Relaxed structures: Nb2WMo2S10

Sheets with different numbers of layers were taken from layered Nb2WMo2S10, stacked as in the bulk. Each sheet stands free in vacuum, and its atoms and in-plane lattice relaxed.

Nb2WMo2S10 (Cm), relaxed in rVV10:
{"group": "Cm", "cell": {"a": 12.286, "b": 3.292, "c": 14.624, "beta": 105.61}, "sites": [["Mo", "2a", 0.0986, 0.5, 0.1984], ["Mo", "2a", 0.3001, 0.5, 0.6011], ["Nb", "2a", 0.1977, 0, 0.3973], ["Nb", "2a", 0.3993, 0, 0.799], ["S", "2a", 0.0427, 0.5, 0.3469], ["S", "2a", 0.0882, 0.5, 0.9203], ["S", "2a", 0.1478, 0, 0.5516], ["S", "2a", 0.1863, 0, 0.117], ["S", "2a", 0.2446, 0.5, 0.7496], ["S", "2a", 0.2856, 0.5, 0.3123], ["S", "2a", 0.3494, 0, 0.9545], ["S", "2a", 0.3859, 0, 0.5172], ["S", "2a", 0.4469, 0.5, 0.1507], ["S", "2a", 0.4874, 0.5, 0.7146], ["W", "2a", 0.0017, 0, 0.0036]]}

Nb2WMo2S10 (Cm), relaxed in r2SCAN+D3(BJ)-ATM:
{"group": "Cm", "cell": {"a": 12.305, "b": 3.252, "c": 14.483, "beta": 106.01}, "sites": [["Mo", "2a", 0.0986, 0.5, 0.1983], ["Mo", "2a", 0.3003, 0.5, 0.6012], ["Nb", "2a", 0.1976, 0, 0.397], ["Nb", "2a", 0.3993, 0, 0.7989], ["S", "2a", 0.0445, 0.5, 0.3464], ["S", "2a", 0.0862, 0.5, 0.9209], ["S", "2a", 0.15, 0, 0.5515], ["S", "2a", 0.1842, 0, 0.1172], ["S", "2a", 0.2465, 0.5, 0.7492], ["S", "2a", 0.2835, 0.5, 0.3122], ["S", "2a", 0.3516, 0, 0.9545], ["S", "2a", 0.3838, 0, 0.5176], ["S", "2a", 0.4489, 0.5, 0.1505], ["S", "2a", 0.4853, 0.5, 0.7147], ["W", "2a", 0.0017, 0, 0.0037]]}

A sheet of Nb2WMo2S10 (Cm), 1 layer, relaxed in r2SCAN+D3(BJ):
15
Lattice="3.2556 0 0 -1.6278 14.0911 0 0 0 16.1662" pbc="T T F"
S 0 3.777 6.527
S 0 9.454 6.526
S 1.628 12.205 6.55
S 1.628 0.874 6.554
S 1.628 6.558 6.557
Nb 1.628 2.836 8.083
Mo 0 5.621 8.083
Nb 1.628 8.502 8.083
Mo 0 11.299 8.083
W 1.628 14.037 8.083
S 1.628 0.874 9.612
S 0 3.777 9.639
S 1.628 6.558 9.608
S 0 9.454 9.64
S 1.628 12.205 9.616

A sheet of Nb2WMo2S10 (Cm), 1 layer, relaxed in rVV10:
15
Lattice="3.2942 0 0 -1.6471 14.2577 0 0 0 16.1662" pbc="T T F"
S 1.647 0.888 6.53
S 0 3.821 6.505
S 1.647 6.638 6.534
S 0 9.563 6.504
S 1.647 12.349 6.526
Nb 1.647 2.869 8.083
Mo 0 5.689 8.083
Nb 1.647 8.599 8.083
Mo 0 11.431 8.083
W 1.647 14.205 8.083
S 1.647 0.888 9.636
S 1.647 6.638 9.632
S 1.647 12.349 9.639
S 0 3.821 9.661
S 0 9.563 9.661

A sheet of Nb2WMo2S10 (Cm), 1 layer, relaxed in r2SCAN+D3(BJ)-ATM:
15
Lattice="3.2567 0 0 -1.6283 14.0961 0 0 0 16.1662" pbc="T T F"
S 0 3.778 6.528
S 0 9.457 6.527
S 1.628 0.874 6.554
S 1.628 6.561 6.558
S 1.628 12.209 6.55
Nb 1.628 2.837 8.083
Mo 0 5.622 8.083
Nb 1.628 8.505 8.083
Mo 0 11.303 8.083
W 1.628 14.042 8.083
S 1.628 0.874 9.611
S 0 3.778 9.638
S 1.628 6.561 9.607
S 0 9.457 9.639
S 1.628 12.209 9.615

A sheet of Nb2WMo2S10 (Cm), 2 layers, relaxed in r2SCAN+D3(BJ):
30
Lattice="3.2516 0 0 -1.6258 14.0789 0 0 0 22.2337" pbc="T T F"
S 0 3.773 6.535
S 0 9.444 6.539
S 1.626 0.868 6.566
S 1.626 6.549 6.573
S 1.626 12.189 6.568
Nb 1.626 2.829 8.095
Mo 0 5.611 8.103
Nb 1.626 8.49 8.102
Mo 0 11.285 8.106
W 1.626 14.022 8.102
S 1.626 0.875 9.624
S 0 3.767 9.649
S 1.626 6.55 9.623
S 1.626 12.193 9.634
S 0 9.438 9.655
S 0 1.821 12.604
S 1.626 4.716 12.58
S 0 7.5 12.611
S 1.626 10.384 12.584
S 0 13.135 12.6
W 1.626 0.89 14.127
Nb 0 3.775 14.134
Mo 1.626 6.559 14.13
Nb 0 9.435 14.139
Mo 1.626 12.231 14.131
S 0 1.814 15.663
S 1.626 4.718 15.693
S 0 7.493 15.662
S 1.626 10.391 15.698
S 0 13.138 15.666

A sheet of Nb2WMo2S10 (Cm), 2 layers, relaxed in rVV10:
30
Lattice="3.2925 0 0 -1.6462 14.2547 0 0 0 22.2337" pbc="T T F"
S 1.646 0.884 6.519
S 0 3.822 6.49
S 1.646 6.635 6.527
S 0 9.563 6.494
S 1.646 12.344 6.522
Nb 1.646 2.867 8.072
Mo 0 5.686 8.081
Nb 1.646 8.596 8.078
Mo 0 11.428 8.084
W 1.646 14.202 8.08
S 1.646 0.893 9.626
S 0 3.815 9.649
S 1.646 6.637 9.625
S 1.646 12.348 9.635
S 0 9.555 9.654
S 0 1.845 12.601
S 1.646 4.771 12.581
S 0 7.593 12.609
S 1.646 10.507 12.584
S 0 13.296 12.598
W 1.646 0.899 14.15
Nb 0 3.818 14.158
Mo 1.646 6.64 14.153
Nb 0 9.547 14.163
Mo 1.646 12.38 14.153
S 0 1.836 15.709
S 1.646 4.772 15.738
S 0 7.585 15.708
S 1.646 10.516 15.743
S 0 13.299 15.711

A sheet of Nb2WMo2S10 (Cm), 2 layers, relaxed in r2SCAN+D3(BJ)-ATM:
30
Lattice="3.2545 0 0 -1.6273 14.091 0 0 0 22.2337" pbc="T T F"
S 1.627 0.868 6.543
S 0 3.776 6.512
S 1.627 6.554 6.549
S 0 9.452 6.516
S 1.627 12.2 6.544
Nb 1.627 2.832 8.071
Mo 0 5.616 8.078
Nb 1.627 8.497 8.078
Mo 0 11.295 8.082
W 1.627 14.034 8.078
S 1.627 0.876 9.599
S 0 3.77 9.625
S 1.627 6.555 9.598
S 0 9.446 9.63
S 1.627 12.204 9.609
S 0 1.823 12.629
S 1.627 4.721 12.605
S 0 7.506 12.636
S 1.627 10.393 12.608
S 0 13.147 12.625
W 1.627 0.891 14.152
Nb 0 3.778 14.159
Mo 1.627 6.565 14.155
Nb 0 9.443 14.163
Mo 1.627 12.242 14.155
S 0 1.816 15.686
S 1.627 4.722 15.716
S 0 7.5 15.686
S 1.627 10.4 15.72
S 0 13.15 15.689
